Relaxed structures: PtS2

Hydrostatic pressure was applied to PtS2. The atoms and the lattice relaxed at each pressure.

PtS2 (P-3m1), relaxed in LDA (VASP) (doubtful: it relaxed to a cell whose proportions differ from the given one's by over 8%):
{"group": "P-3m1", "cell": {"a": 3.566, "c": 4.557}, "sites": [["Pt", "1a", 0, 0, 0], ["S", "2d", "1/3", "2/3", 0.7389]]}

PtS2 (P-3m1), relaxed in HSE06+D3(BJ) (VASP) (doubtful: it relaxed to a cell whose proportions differ from the given one's by over 8%):
{"group": "P-3m1", "cell": {"a": 3.532, "c": 4.664}, "sites": [["Pt", "1a", 0, 0, 0], ["S", "2d", "1/3", "2/3", 0.2562]]}

PtS2 (P-3m1), at 1.5 GPa, relaxed in r2SCAN+D3(BJ) (VASP):
{"group": "P-3m1", "cell": {"a": 3.553, "c": 4.838}, "sites": [["Pt", "1a", 0, 0, 0], ["S", "2d", "1/3", "2/3", 0.2508]]}

PtS2 (P-3m1), at 1.5 GPa, relaxed in rev-vdW-DF2 (Quantum ESPRESSO):
{"group": "P-3m1", "cell": {"a": 3.588, "c": 4.69}, "sites": [["Pt", "1a", 0, 0, 0], ["S", "2d", "1/3", "2/3", 0.259]]}

PtS2 (P-3m1), at 1.5 GPa, relaxed in LDA (VASP) (doubtful: it relaxed to a cell whose proportions differ from the given one's by over 8%):
{"group": "P-3m1", "cell": {"a": 3.56, "c": 4.459}, "sites": [["Pt", "1a", 0, 0, 0], ["S", "2d", "1/3", "2/3", 0.2665]]}

PtS2 (P-3m1), at 1.5 GPa, relaxed in SCAN+rVV10 (VASP):
{"group": "P-3m1", "cell": {"a": 3.532, "c": 4.953}, "sites": [["Pt", "1a", 0, 0, 0], ["S", "2d", "1/3", "2/3", 0.7564]]}

PtS2 (P-3m1), at 1.5 GPa, relaxed in HSE06+D3(BJ) (VASP):
{"group": "P-3m1", "cell": {"a": 3.529, "c": 4.528}, "sites": [["Pt", "1a", 0, 0, 0], ["S", "2d", "1/3", "2/3", 0.7372]]}

PtS2 (P-3m1), at 3 GPa, relaxed in r2SCAN+D3(BJ) (VASP):
{"group": "P-3m1", "cell": {"a": 3.551, "c": 4.686}, "sites": [["Pt", "1a", 0, 0, 0], ["S", "2d", "1/3", "2/3", 0.7423]]}

PtS2 (P-3m1), at 3 GPa, relaxed in rev-vdW-DF2 (Quantum ESPRESSO):
{"group": "P-3m1", "cell": {"a": 3.584, "c": 4.573}, "sites": [["Pt", "1a", 0, 0, 0], ["S", "2d", "1/3", "2/3", 0.2648]]}

PtS2 (P-3m1), at 3 GPa, relaxed in LDA (VASP):
{"group": "P-3m1", "cell": {"a": 3.554, "c": 4.386}, "sites": [["Pt", "1a", 0, 0, 0], ["S", "2d", "1/3", "2/3", 0.7295]]}

PtS2 (P-3m1), at 3 GPa, relaxed in SCAN+rVV10 (VASP):
{"group": "P-3m1", "cell": {"a": 3.532, "c": 4.758}, "sites": [["Pt", "1a", 0, 0, 0], ["S", "2d", "1/3", "2/3", 0.7479]]}

PtS2 (P-3m1), at 3 GPa, relaxed in HSE06+D3(BJ) (VASP):
{"group": "P-3m1", "cell": {"a": 3.522, "c": 4.46}, "sites": [["Pt", "1a", 0, 0, 0], ["S", "2d", "1/3", "2/3", 0.7338]]}

PtS2 (P-3m1), at 4.5 GPa, relaxed in r2SCAN+D3(BJ) (VASP):
{"group": "P-3m1", "cell": {"a": 3.548, "c": 4.579}, "sites": [["Pt", "1a", 0, 0, 0], ["S", "2d", "1/3", "2/3", 0.2627]]}

PtS2 (P-3m1), at 4.5 GPa, relaxed in rev-vdW-DF2 (Quantum ESPRESSO):
{"group": "P-3m1", "cell": {"a": 3.578, "c": 4.495}, "sites": [["Pt", "1a", 0, 0, 0], ["S", "2d", "1/3", "2/3", 0.2687]]}

PtS2 (P-3m1), at 4.5 GPa, relaxed in LDA (VASP):
{"group": "P-3m1", "cell": {"a": 3.548, "c": 4.332}, "sites": [["Pt", "1a", 0, 0, 0], ["S", "2d", "1/3", "2/3", 0.7265]]}

PtS2 (P-3m1), at 4.5 GPa, relaxed in SCAN+rVV10 (VASP):
{"group": "P-3m1", "cell": {"a": 3.528, "c": 4.679}, "sites": [["Pt", "1a", 0, 0, 0], ["S", "2d", "1/3", "2/3", 0.7448]]}

PtS2 (P-3m1), at 4.5 GPa, relaxed in HSE06+D3(BJ) (VASP):
{"group": "P-3m1", "cell": {"a": 3.517, "c": 4.386}, "sites": [["Pt", "1a", 0, 0, 0], ["S", "2d", "1/3", "2/3", 0.73]]}

PtS2 (P-3m1), at 6 GPa, relaxed in r2SCAN+D3(BJ) (VASP):
{"group": "P-3m1", "cell": {"a": 3.544, "c": 4.494}, "sites": [["Pt", "1a", 0, 0, 0], ["S", "2d", "1/3", "2/3", 0.7331]]}

PtS2 (P-3m1), at 6 GPa, relaxed in rev-vdW-DF2 (Quantum ESPRESSO):
{"group": "P-3m1", "cell": {"a": 3.571, "c": 4.434}, "sites": [["Pt", "1a", 0, 0, 0], ["S", "2d", "1/3", "2/3", 0.2718]]}

PtS2 (P-3m1), at 6 GPa, relaxed in LDA (VASP):
{"group": "P-3m1", "cell": {"a": 3.541, "c": 4.29}, "sites": [["Pt", "1a", 0, 0, 0], ["S", "2d", "1/3", "2/3", 0.2758]]}

PtS2 (P-3m1), at 6 GPa, relaxed in SCAN+rVV10 (VASP):
{"group": "P-3m1", "cell": {"a": 3.528, "c": 4.524}, "sites": [["Pt", "1a", 0, 0, 0], ["S", "2d", "1/3", "2/3", 0.7369]]}

PtS2 (P-3m1), at 6 GPa, relaxed in HSE06+D3(BJ) (VASP):
{"group": "P-3m1", "cell": {"a": 3.514, "c": 4.311}, "sites": [["Pt", "1a", 0, 0, 0], ["S", "2d", "1/3", "2/3", 0.2738]]}
